Computed properties of Mg4La2NdPd4 (Immm)

This crystal was built from Mg4La3Ag4 (Immm) by replacing 33.3% of the La by Nd in an ordered pattern, then replacing Ag by Pd.

VASP relaxed the cell in PBEsol, with PBE PAW potentials (Mg, Pd, La, Nd), a 500 eV cutoff, Gaussian smearing of 0.1 eV. That geometry also served for SOGGA (VASP). A copy was also relaxed with the machine-learned potential MACE-MPA-0.

Computing times, on virtual CPUs of a shared Intel Xeon server
Method | k-points | One run
PBEsol (VASP) | 7×7×7 | 12 min on 16 CPUs
SOGGA (VASP) | 7×7×7 | 36 min on 8 CPUs
MACE-MPA-0 | n/a | under 1 s on 1 CPU
One run is the wall time to compute the 11-atom cell from scratch, at fixed geometry with those k-points, plus any analysis of its bands, orbitals and charges, which differs between methods.

PBEsol: Without U the 4f levels lie too near the Fermi level. SOGGA: Without U the 4f levels lie too near the Fermi level. SOGGA is a GGA for solids, which keeps the gradient expansion to second order. The density of states is a broadened average over interpolated bands, and can be 20% or more from the value at the Fermi level itself. The spins were started parallel, and another order may lie lower. A review of the runs doubts the density of states from PBEsol (VASP), as the run may have ended in a false, metastable or unconverged electronic or spin state.

The crystal is orthorhombic (Immm). Its primitive cell in extended XYZ format, in Å:
11
Lattice="-4.1116 0 0 0 8.0331 0 2.0558 -4.0166 -7.3243" pbc="T T T"
Mg -2.056 6.504 -2.547
Mg 0 -2.487 -4.777
Mg -2.056 1.529 -2.547
Mg 0 2.487 -4.777
Pd -2.056 5.544 0
Pd -2.056 2.489 0
Pd -2.056 4.017 -3.992
Pd 0 0 -3.333
Nd 0 0 0
La 0 4.017 -1.728
La -2.056 0 -5.597

Property | Method and value
Formation energy (eV/atom) | PBEsol gives −0.564, MACE-MPA-0 gives −0.650
Spin moment per atom (μB) | PBEsol gives 0.34, SOGGA gives 0.34
Volume per atom (Å³) | PBEsol gives 21.99, MACE-MPA-0 gives 22.94
Bulk modulus (GPa) | MACE-MPA-0 gives 59
Density of states within 0.4 eV of E_F (states/eV per atom) | PBEsol gives 1.38, SOGGA gives 1.09

It has no band gap in PBEsol, and the states at the Fermi level are mainly Nd f.

At 0 K, MACE-MPA-0 finds no imaginary vibration in a supercell of 22 atoms.